Crystal record: Sc6GeTe4S (C2/m)

This crystal was modelled from Sc6GeS5 (C2/m) by replacing 80% of the S by Te in an ordered pattern.

The DFT code relaxed the cell in r2SCAN, with the DFT code's soft PAW datasets, plane waves to 500 eV, Gaussian smearing of 0.1 eV. A copy was also relaxed with the hybrid HSE06 and PBEsol.

Computing times, on virtual CPUs of a shared AMD EPYC server
Method | k-points | One run
r2SCAN | 6×6×6 | 78 s on 2 CPUs
PBEsol | 6×6×6 | 85 s on 1 CPU
r2SCAN+SOC | 6×6×6 | 3.3 min on 4 CPUs
HSE06 | 6×6×6 | 94 s on 12 CPUs
One run is the wall time to compute the 12-atom cell from scratch, at fixed geometry with those k-points, plus any analysis of its bands, orbitals and charges, which differs between methods.

The formation energy's elemental references include the S8 molecule. HSE06 tends to make a metal's bands too wide and its moments too large, so a GGA is often nearer to measurement. The density of states is a broadened average over interpolated bands, and can be 20% or more from the value at the Fermi level itself.

{"space_group": "C2/m (No. 12)", "abc_angstrom": [6.974, 12.384, 6.975], "angles": [90, 110.06, 90], "sites": [["S", "2d", 0, 0.5, 0.5], ["Te", "4g", 0, 0.3253, 0], ["Te", "4h", 0, 0.1738, 0.5], ["Sc", "4i", 0.7592, 0, 0.2371], ["Sc", "8j", 0.2544, 0.1376, 0.2542], ["Ge", "2a", 0, 0, 0]]}

Property | Method and value
Formation energy (eV/atom) | r2SCAN gives −1.411, HSE06 gives −1.371, PBEsol gives −1.286
Volume per atom (Å³) | r2SCAN gives 23.57, HSE06 gives 23.27, PBEsol gives 22.54
Bulk modulus (GPa) | r2SCAN gives 67, PBEsol gives 73
Density of states within 0.4 eV of E_F (states/eV per atom) | r2SCAN gives 0.54, HSE06 gives 0.42, PBEsol gives 0.54

It has no band gap in r2SCAN, and the states at the Fermi level are mainly Sc d. It has none in HSE06 either.

At 0 K, PBEsol finds no imaginary vibration at the zone centre. Its r2SCAN energy of mixing from Sc6GeS5 and Sc6GeTe5 in the C2/m structure is +33 meV/atom.